Relaxed structures: GeSi3

In GeSi3, a fraction x of the Ge atoms was replaced by Sn. Every composition used one cell of 8 atoms with 2 of these sites, and the atoms and the lattice relaxed.

GeSi3 (Pmm2), relaxed in rSCAN (GPAW):
{"group": "Pmm2", "cell": {"a": 3.871, "b": 6.396, "c": 6.7}, "sites": [["Ge", "2g", 0, 0.192, 0.8337], ["Si", "2g", 0, 0.3144, 0.1723], ["Si", "2h", 0.5, 0.1859, 0.3329], ["Si", "2h", 0.5, 0.3154, 0.661]]}

GeSi3 (Pmm2), relaxed in HISS (our DFT code):
{"group": "Pmm2", "cell": {"a": 3.854, "b": 6.367, "c": 6.674}, "sites": [["Ge", "2g", 0, 0.1918, 0.8336], ["Si", "2g", 0, 0.3142, 0.1717], ["Si", "2h", 0.5, 0.1861, 0.333], ["Si", "2h", 0.5, 0.3151, 0.6617]]}

GeSi3 (Pmm2), relaxed in LDA (CP2K):
{"group": "Pmm2", "cell": {"a": 3.829, "b": 6.326, "c": 6.624}, "sites": [["Ge", "2g", 0, 0.1915, 0.8336], ["Si", "2g", 0, 0.3142, 0.1716], ["Si", "2h", 0.5, 0.186, 0.333], ["Si", "2h", 0.5, 0.315, 0.6619]]}

SnGeSi6 (Pm), relaxed in r2SCAN (our DFT code):
{"group": "Pm", "cell": {"a": 6.524, "b": 3.944, "c": 6.851, "beta": 90.02}, "sites": [["Ge", "1a", 0.7891, 0, 0.8351], ["Si", "1a", 0.3205, 0, 0.1866], ["Si", "1a", 0.6866, 0, 0.1764], ["Si", "1b", 0.1872, 0.5, 0.3319], ["Si", "1b", 0.3242, 0.5, 0.6445], ["Si", "1b", 0.6844, 0.5, 0.6576], ["Si", "1b", 0.8185, 0.5, 0.3332], ["Sn", "1a", 0.1895, 0, 0.8347]]}

SnGeSi6 (Pm), relaxed in PBEsol (our DFT code):
{"group": "Pm", "cell": {"a": 6.501, "b": 3.932, "c": 6.841, "beta": 90.02}, "sites": [["Ge", "1a", 0.7882, 0, 0.8357], ["Si", "1a", 0.3206, 0, 0.1871], ["Si", "1a", 0.6868, 0, 0.1771], ["Si", "1b", 0.1865, 0.5, 0.3313], ["Si", "1b", 0.3244, 0.5, 0.6434], ["Si", "1b", 0.685, 0.5, 0.6569], ["Si", "1b", 0.8186, 0.5, 0.3332], ["Sn", "1a", 0.1898, 0, 0.8352]]}

SnGeSi6 (Pm), relaxed in rSCAN (GPAW):
{"group": "Pm", "cell": {"a": 6.521, "b": 3.943, "c": 6.848, "beta": 90.02}, "sites": [["Ge", "1a", 0.7896, 0, 0.835], ["Si", "1a", 0.3203, 0, 0.1865], ["Si", "1a", 0.6864, 0, 0.1767], ["Si", "1b", 0.1872, 0.5, 0.332], ["Si", "1b", 0.3241, 0.5, 0.6447], ["Si", "1b", 0.6842, 0.5, 0.6573], ["Si", "1b", 0.8184, 0.5, 0.3332], ["Sn", "1a", 0.1897, 0, 0.8346]]}

SnGeSi6 (Pm), relaxed in HISS (our DFT code):
{"group": "Pm", "cell": {"a": 6.492, "b": 3.924, "c": 6.822, "beta": 90.02}, "sites": [["Ge", "1a", 0.7895, 0, 0.8349], ["Si", "1a", 0.3203, 0, 0.1859], ["Si", "1a", 0.6868, 0, 0.1761], ["Si", "1b", 0.1875, 0.5, 0.3321], ["Si", "1b", 0.3238, 0.5, 0.6454], ["Si", "1b", 0.6845, 0.5, 0.6578], ["Si", "1b", 0.8183, 0.5, 0.3332], ["Sn", "1a", 0.1893, 0, 0.8347]]}

SnGeSi6 (Pm), relaxed in LDA (CP2K):
{"group": "Pm", "cell": {"a": 6.444, "b": 3.897, "c": 6.766, "beta": 90.01}, "sites": [["Ge", "1a", 0.7902, 0, 0.8351], ["Si", "1a", 0.3201, 0, 0.1857], ["Si", "1a", 0.6867, 0, 0.1761], ["Si", "1b", 0.1869, 0.5, 0.3318], ["Si", "1b", 0.3236, 0.5, 0.6457], ["Si", "1b", 0.6849, 0.5, 0.6579], ["Si", "1b", 0.8183, 0.5, 0.3331], ["Sn", "1a", 0.1894, 0, 0.8346]]}

SnSi3 (Pmm2), relaxed in r2SCAN (our DFT code):
{"group": "Pmm2", "cell": {"a": 4.014, "b": 6.634, "c": 7.021}, "sites": [["Si", "2g", 0, 0.3185, 0.1908], ["Si", "2h", 0.5, 0.183, 0.3327], ["Si", "2h", 0.5, 0.3231, 0.6403], ["Sn", "2g", 0, 0.2084, 0.8362]]}

SnSi3 (Pmm2), relaxed in PBEsol (our DFT code):
{"group": "Pmm2", "cell": {"a": 3.999, "b": 6.601, "c": 7.01}, "sites": [["Si", "2g", 0, 0.3184, 0.1917], ["Si", "2h", 0.5, 0.1824, 0.3319], ["Si", "2h", 0.5, 0.3227, 0.6391], ["Sn", "2g", 0, 0.2093, 0.8373]]}

SnSi3 (Pmm2), relaxed in HISS (our DFT code):
{"group": "Pmm2", "cell": {"a": 3.996, "b": 6.603, "c": 6.978}, "sites": [["Si", "2g", 0, 0.3184, 0.1899], ["Si", "2h", 0.5, 0.1832, 0.3328], ["Si", "2h", 0.5, 0.3228, 0.6417], ["Sn", "2g", 0, 0.2079, 0.8357]]}

SnSi3 (Pmm2), relaxed in LDA (CP2K):
{"group": "Pmm2", "cell": {"a": 3.967, "b": 6.546, "c": 6.914}, "sites": [["Si", "2g", 0, 0.3182, 0.1898], ["Si", "2h", 0.5, 0.1829, 0.3323], ["Si", "2h", 0.5, 0.3222, 0.642], ["Sn", "2g", 0, 0.2071, 0.8359]]}
